Computed properties of Ni2CoInBi (P3m1)

Ni2CoInBi was derived from Ni2AuInBi (P3m1; itself made from Ni2In3 by substitution) by replacing Au by Co.

How was it computed?
VASP relaxed the cell in PBEsol, with PBE PAW potentials (Co, Ni, In_d, Bi_d), a 500 eV cutoff, Gaussian smearing of 0.1 eV. A copy was also relaxed with the machine-learned potential SevenNet-0.

Computing times, on virtual CPUs of a shared server
Method | k-points | One run
PBEsol (VASP) | 9×9×7 | 4.6 min on 1 CPU
SevenNet-0 | n/a | under 1 s on 1 CPU
One run is the wall time to compute the 5-atom cell from scratch, at fixed geometry with those k-points, plus any analysis of its bands, orbitals and charges, which differs between methods.

The cell's proportions changed by 24% as it relaxed. The density of states is a broadened average over interpolated bands, and can be 20% or more from the value at the Fermi level itself. Bulk Ni2CoInBi was computed with parallel spins. At its relaxed geometry under PBEsol, one antiparallel start ends about 35 meV per magnetic atom higher, and no other order was tried.

What does the calculation predict?
Property | Method and value
Formation energy (eV/atom) | PBEsol gives 0.142, SevenNet-0 gives 0.097
Spin moment per atom (μB) | PBEsol gives 0.36
Volume per atom (Å³) | PBEsol gives 17.08, SevenNet-0 gives 18.45
Bulk modulus (GPa) | SevenNet-0 gives 76
Density of states at E_F (states/eV per atom) | PBEsol gives 1.33

It has no band gap in PBEsol, and the states at the Fermi level are mainly Co d and Ni d.

What is known of its stability?
At 0 K, SevenNet-0 finds no imaginary vibration in a supercell of 40 atoms. In PBEsol it is unstable against its elements.

Where are the atoms?
Trigonal, P3m1 (No. 156), with a = 4.007 Å, c = 6.141 Å
Ni 1b (1/3, 2/3, 0.096), 1a (0, 0, 0.887)
In 1a (0, 0, 0.305)
Co 1c (2/3, 1/3, 0.039)
Bi 1b (1/3, 2/3, 0.674)